Relaxed structures: Hf3Ti2Se9Te

In Hf3Ti2Se9Te, one Hf atom in 9 (site 1 of 3) was replaced by V, Nb or Ta. All runs used one cell of 45 atoms, in which the atoms and the lattice relaxed.

V substituting for Hf (site 1 of 3) in Hf3Ti2Se9Te (P3m1), 1 in 9, spin-polarized, relaxed in r2SCAN+D3(BJ):
{"group": "P31m", "cell": {"a": 6.365, "c": 30.903}, "sites": [["Hf", "1a", 0, 0, 0.401], ["Hf", "1a", 0, 0, 0.6036], ["Hf", "2b", "1/3", "2/3", 0.2008], ["Hf", "2b", "1/3", "2/3", 0.4012], ["Hf", "2b", "1/3", "2/3", 0.6036], ["Se", "3c", 0, 0.3215, 0.2504], ["Se", "3c", 0, 0.3331, 0.4526], ["Se", "3c", 0, 0.3333, 0.8481], ["Se", "3c", 0, "1/3", 0.6551], ["Se", "3c", 0, 0.6664, 0.3498], ["Se", "3c", 0, 0.6667, 0.7534], ["Se", "3c", 0, 0.6667, 0.5523], ["Se", "3c", 0, 0.667, 0.9447], ["Se", "3c", 0, 0.6775, 0.1505], ["Te", "3c", 0, 0.334, 0.0479], ["Ti", "1a", 0, 0, 0.8005], ["Ti", "1a", 0, 0, 0.9897], ["Ti", "2b", "1/3", "2/3", 0.8006], ["Ti", "2b", "1/3", "2/3", 0.9893], ["V", "1a", 0, 0, 0.2001]]}

V substituting for Hf (site 1 of 3) in Hf3Ti2Se9Te (P3m1), 1 in 9, spin-polarized, relaxed in rVV10:
{"group": "P31m", "cell": {"a": 6.443, "c": 30.933}, "sites": [["Hf", "1a", 0, 0, 0.3967], ["Hf", "1a", 0, 0, 0.599], ["Hf", "2b", "1/3", "2/3", 0.3967], ["Hf", "2b", "1/3", "2/3", 0.5989], ["Hf", "2b", "1/3", "2/3", 0.7985], ["Se", "3c", 0, 0.3223, 0.85], ["Se", "3c", 0, 0.333, 0.0557], ["Se", "3c", 0, "1/3", 0.449], ["Se", "3c", 0, 0.3333, 0.2478], ["Se", "3c", 0, 0.3336, 0.6512], ["Se", "3c", 0, 0.6667, 0.3443], ["Se", "3c", 0, 0.6667, 0.1512], ["Se", "3c", 0, 0.6668, 0.5465], ["Se", "3c", 0, 0.6799, 0.7486], ["Te", "3c", 0, 0.6661, 0.9508], ["Ti", "1a", 0, 0, 0.0101], ["Ti", "1a", 0, 0, 0.1997], ["Ti", "2b", "1/3", "2/3", 0.0104], ["Ti", "2b", "1/3", "2/3", 0.1997], ["V", "1a", 0, 0, 0.8007]]}

Nb substituting for Hf (site 1 of 3) in Hf3Ti2Se9Te (P3m1), 1 in 9, relaxed in r2SCAN+D3(BJ):
{"group": "P31m", "cell": {"a": 6.368, "c": 30.989}, "sites": [["Hf", "1a", 0, 0, 0.3962], ["Hf", "1a", 0, 0, 0.598], ["Hf", "2b", "1/3", "2/3", 0.3962], ["Hf", "2b", "1/3", "2/3", 0.598], ["Hf", "2b", "1/3", "2/3", 0.7986], ["Nb", "1a", 0, 0, 0.7993], ["Se", "3c", 0, 0.3288, 0.8499], ["Se", "3c", 0, 0.3333, 0.0561], ["Se", "3c", 0, 0.3333, 0.247], ["Se", "3c", 0, "1/3", 0.4475], ["Se", "3c", 0, 0.3334, 0.6493], ["Se", "3c", 0, 0.6667, 0.1526], ["Se", "3c", 0, "2/3", 0.345], ["Se", "3c", 0, 0.6667, 0.5468], ["Se", "3c", 0, 0.6722, 0.7477], ["Te", "3c", 0, 0.6667, 0.9533], ["Ti", "1a", 0, 0, 0.0116], ["Ti", "1a", 0, 0, 0.1999], ["Ti", "2b", "1/3", "2/3", 0.0116], ["Ti", "2b", "1/3", "2/3", 0.2]]}

Nb substituting for Hf (site 1 of 3) in Hf3Ti2Se9Te (P3m1), 1 in 9, relaxed in rVV10:
{"group": "P31m", "cell": {"a": 6.444, "c": 31.094}, "sites": [["Hf", "1a", 0, 0, 0.3966], ["Hf", "1a", 0, 0, 0.5979], ["Hf", "2b", "1/3", "2/3", 0.3966], ["Hf", "2b", "1/3", "2/3", 0.5979], ["Hf", "2b", "1/3", "2/3", 0.7981], ["Nb", "1a", 0, 0, 0.7993], ["Se", "3c", 0, 0.329, 0.8505], ["Se", "3c", 0, 0.3333, 0.2481], ["Se", "3c", 0, 0.3333, 0.0566], ["Se", "3c", 0, 0.3333, 0.4487], ["Se", "3c", 0, 0.3333, 0.6501], ["Se", "3c", 0, 0.6667, 0.5459], ["Se", "3c", 0, 0.6667, 0.1521], ["Se", "3c", 0, 0.6667, 0.3445], ["Se", "3c", 0, 0.6724, 0.7465], ["Te", "3c", 0, 0.6667, 0.9523], ["Ti", "1a", 0, 0, 0.0116], ["Ti", "1a", 0, 0, 0.2003], ["Ti", "2b", "1/3", "2/3", 0.0116], ["Ti", "2b", "1/3", "2/3", 0.2003]]}

Ta substituting for Hf (site 1 of 3) in Hf3Ti2Se9Te (P3m1), 1 in 9, relaxed in r2SCAN+D3(BJ):
{"group": "P31m", "cell": {"a": 6.365, "c": 31.024}, "sites": [["Hf", "1a", 0, 0, 0.3962], ["Hf", "1a", 0, 0, 0.5978], ["Hf", "2b", "1/3", "2/3", 0.3962], ["Hf", "2b", "1/3", "2/3", 0.5978], ["Hf", "2b", "1/3", "2/3", 0.7984], ["Se", "3c", 0, 0.3263, 0.8495], ["Se", "3c", 0, 0.3333, 0.0563], ["Se", "3c", 0, 0.3333, 0.2472], ["Se", "3c", 0, "1/3", 0.4475], ["Se", "3c", 0, 0.3334, 0.6491], ["Se", "3c", 0, 0.6667, 0.1528], ["Se", "3c", 0, "2/3", 0.3451], ["Se", "3c", 0, 0.6667, 0.5467], ["Se", "3c", 0, 0.6742, 0.7476], ["Ta", "1a", 0, 0, 0.7988], ["Te", "3c", 0, 0.6665, 0.9536], ["Ti", "1a", 0, 0, 0.0119], ["Ti", "1a", 0, 0, 0.2001], ["Ti", "2b", "1/3", "2/3", 0.0119], ["Ti", "2b", "1/3", "2/3", 0.2001]]}

Ta substituting for Hf (site 1 of 3) in Hf3Ti2Se9Te (P3m1), 1 in 9, relaxed in rVV10:
{"group": "P31m", "cell": {"a": 6.442, "c": 31.124}, "sites": [["Hf", "1a", 0, 0, 0.3965], ["Hf", "1a", 0, 0, 0.5977], ["Hf", "2b", "1/3", "2/3", 0.3965], ["Hf", "2b", "1/3", "2/3", 0.5977], ["Hf", "2b", "1/3", "2/3", 0.798], ["Se", "3c", 0, 0.3266, 0.8501], ["Se", "3c", 0, 0.3333, 0.0568], ["Se", "3c", 0, 0.3333, 0.2482], ["Se", "3c", 0, 0.3333, 0.4487], ["Se", "3c", 0, 0.3334, 0.6499], ["Se", "3c", 0, 0.6667, 0.1522], ["Se", "3c", 0, 0.6667, 0.3445], ["Se", "3c", 0, 0.6667, 0.5458], ["Se", "3c", 0, 0.6741, 0.7464], ["Ta", "1a", 0, 0, 0.7986], ["Te", "3c", 0, 0.6665, 0.9526], ["Ti", "1a", 0, 0, 0.0118], ["Ti", "1a", 0, 0, 0.2004], ["Ti", "2b", "1/3", "2/3", 0.0119], ["Ti", "2b", "1/3", "2/3", 0.2004]]}
